Relaxed structures: Zr3GeO8

In Zr3GeO8, one Zr atom in 6 (8-fold site) was replaced by Ca or Ag. All runs used one cell of 24 atoms, in which the atoms and the lattice relaxed.

Ca substituting for Zr (8-fold site) in Zr3GeO8 (I-42m), 1 in 6, spin-polarized, relaxed in r2SCAN:
{"group": "Amm2", "cell": {"a": 7.172, "b": 7.173, "c": 10.62}, "sites": [["Ca", "2a", 0, 0, 0.9971], ["Ge", "2a", 0, 0, 0.4951], ["Ge", "2b", 0.5, 0, 0.0062], ["O", "4c", 0.2137, 0, 0.58], ["O", "4c", 0.2147, 0, 0.8306], ["O", "4c", 0.2989, 0, 0.103], ["O", "4c", 0.3112, 0, 0.3427], ["O", "4d", 0, 0.1994, 0.3974], ["O", "4d", 0, 0.2194, 0.1601], ["O", "4e", 0.5, 0.1878, 0.6643], ["O", "4e", 0.5, 0.2139, 0.9211], ["Zr", "2b", 0.5, 0, 0.5033], ["Zr", "8f", 0.2463, 0.2494, 0.2499]]}

Ca substituting for Zr (8-fold site) in Zr3GeO8 (I-42m), 1 in 6, spin-polarized, relaxed in PBEsol:
{"group": "Amm2", "cell": {"a": 7.157, "b": 7.157, "c": 10.501}, "sites": [["Ca", "2a", 0, 0, 0.9972], ["Ge", "2a", 0, 0, 0.4959], ["Ge", "2b", 0.5, 0, 0.0051], ["O", "4c", 0.2152, 0, 0.5828], ["O", "4c", 0.2177, 0, 0.8325], ["O", "4c", 0.2968, 0, 0.1029], ["O", "4c", 0.3087, 0, 0.3436], ["O", "4d", 0, 0.2014, 0.3969], ["O", "4d", 0, 0.2213, 0.1593], ["O", "4e", 0.5, 0.19, 0.6631], ["O", "4e", 0.5, 0.2156, 0.9185], ["Zr", "2b", 0.5, 0, 0.5031], ["Zr", "8f", 0.2474, 0.2487, 0.25]]}

Ca substituting for Zr (8-fold site) in Zr3GeO8 (I-42m), 1 in 6, spin-polarized, relaxed in r2SCAN+rVV10:
{"group": "Amm2", "cell": {"a": 7.159, "b": 7.16, "c": 10.56}, "sites": [["Ca", "2a", 0, 0, 0.9973], ["Ge", "2a", 0, 0, 0.4958], ["Ge", "2b", 0.5, 0, 0.0052], ["O", "4c", 0.2139, 0, 0.5812], ["O", "4c", 0.2153, 0, 0.8318], ["O", "4c", 0.2987, 0, 0.1028], ["O", "4c", 0.3104, 0, 0.3429], ["O", "4d", 0, 0.1996, 0.3976], ["O", "4d", 0, 0.2199, 0.1596], ["O", "4e", 0.5, 0.1884, 0.6637], ["O", "4e", 0.5, 0.2142, 0.9198], ["Zr", "2b", 0.5, 0, 0.5032], ["Zr", "8f", 0.2468, 0.2496, 0.25]]}

Ca substituting for Zr (8-fold site) in Zr3GeO8 (I-42m), 1 in 6, spin-polarized, relaxed in HSE06:
{"group": "Amm2", "cell": {"a": 7.177, "b": 7.066, "c": 10.813}, "sites": [["Ca", "2a", 0, 0, 0.9953], ["Ge", "2a", 0, 0, 0.4941], ["Ge", "2b", 0.5, 0, 0.0119], ["O", "4c", 0.2102, 0, 0.8285], ["O", "4c", 0.2146, 0, 0.5755], ["O", "4c", 0.3014, 0, 0.1089], ["O", "4c", 0.3203, 0, 0.3402], ["O", "4d", 0, 0.1956, 0.391], ["O", "4d", 0, 0.2207, 0.1559], ["O", "4e", 0.5, 0.1678, 0.6718], ["O", "4e", 0.5, 0.2153, 0.9306], ["Zr", "2b", 0.5, 0, 0.502], ["Zr", "8f", 0.2365, 0.2494, 0.7479]]}

Ag substituting for Zr (8-fold site) in Zr3GeO8 (I-42m), 1 in 6, spin-polarized, relaxed in r2SCAN:
{"group": "Amm2", "cell": {"a": 7.028, "b": 7.235, "c": 10.534}, "sites": [["Ag", "2a", 0, 0, 0.9784], ["Ge", "2a", 0, 0, 0.5064], ["Ge", "2b", 0.5, 0, 0.0003], ["O", "4c", 0.1974, 0, 0.8394], ["O", "4c", 0.2187, 0, 0.5885], ["O", "4c", 0.2835, 0, 0.0936], ["O", "4c", 0.3096, 0, 0.3392], ["O", "4d", 0, 0.1969, 0.4035], ["O", "4d", 0, 0.2201, 0.1622], ["O", "4e", 0.5, 0.1961, 0.6623], ["O", "4e", 0.5, 0.2129, 0.9158], ["Zr", "2b", 0.5, 0, 0.5036], ["Zr", "8f", 0.2479, 0.2437, 0.2506]]}

Ag substituting for Zr (8-fold site) in Zr3GeO8 (I-42m), 1 in 6, spin-polarized, relaxed in PBEsol:
{"group": "Amm2", "cell": {"a": 7.008, "b": 7.212, "c": 10.463}, "sites": [["Ag", "2a", 0, 0, 0.9796], ["Ge", "2a", 0, 0, 0.5068], ["Ge", "2b", 0.5, 0, 0.0004], ["O", "4c", 0.1994, 0, 0.8406], ["O", "4c", 0.2208, 0, 0.5899], ["O", "4c", 0.2805, 0, 0.0949], ["O", "4c", 0.3091, 0, 0.3396], ["O", "4d", 0, 0.1977, 0.4016], ["O", "4d", 0, 0.2238, 0.1601], ["O", "4e", 0.5, 0.198, 0.6615], ["O", "4e", 0.5, 0.2147, 0.9149], ["Zr", "2b", 0.5, 0, 0.5035], ["Zr", "8f", 0.2475, 0.2445, 0.2508]]}

Ag substituting for Zr (8-fold site) in Zr3GeO8 (I-42m), 1 in 6, spin-polarized, relaxed in r2SCAN+rVV10:
{"group": "Amm2", "cell": {"a": 7.017, "b": 7.214, "c": 10.49}, "sites": [["Ag", "2a", 0, 0, 0.9792], ["Ge", "2a", 0, 0, 0.5069], ["Ge", "2b", 0.5, 0, 0.0005], ["O", "4c", 0.1973, 0, 0.84], ["O", "4c", 0.2188, 0, 0.5893], ["O", "4c", 0.2829, 0, 0.0939], ["O", "4c", 0.3094, 0, 0.3396], ["O", "4d", 0, 0.197, 0.4032], ["O", "4d", 0, 0.2204, 0.1611], ["O", "4e", 0.5, 0.197, 0.6617], ["O", "4e", 0.5, 0.2127, 0.9152], ["Zr", "2b", 0.5, 0, 0.5035], ["Zr", "8f", 0.2478, 0.2439, 0.2505]]}

Ag substituting for Zr (8-fold site) in Zr3GeO8 (I-42m), 1 in 6, spin-polarized, relaxed in HSE06:
{"group": "Amm2", "cell": {"a": 6.989, "b": 7.209, "c": 10.522}, "sites": [["Ag", "2a", 0, 0, 0.9756], ["Ge", "2a", 0, 0, 0.5083], ["Ge", "2b", 0.5, 0, 0.0011], ["O", "4c", 0.1941, 0, 0.8403], ["O", "4c", 0.2201, 0, 0.5891], ["O", "4c", 0.2794, 0, 0.0915], ["O", "4c", 0.3083, 0, 0.3392], ["O", "4d", 0, 0.199, 0.4056], ["O", "4d", 0, 0.2225, 0.1637], ["O", "4e", 0.5, 0.1987, 0.6612], ["O", "4e", 0.5, 0.2118, 0.9148], ["Zr", "2b", 0.5, 0, 0.5034], ["Zr", "8f", 0.248, 0.2425, 0.2502]]}
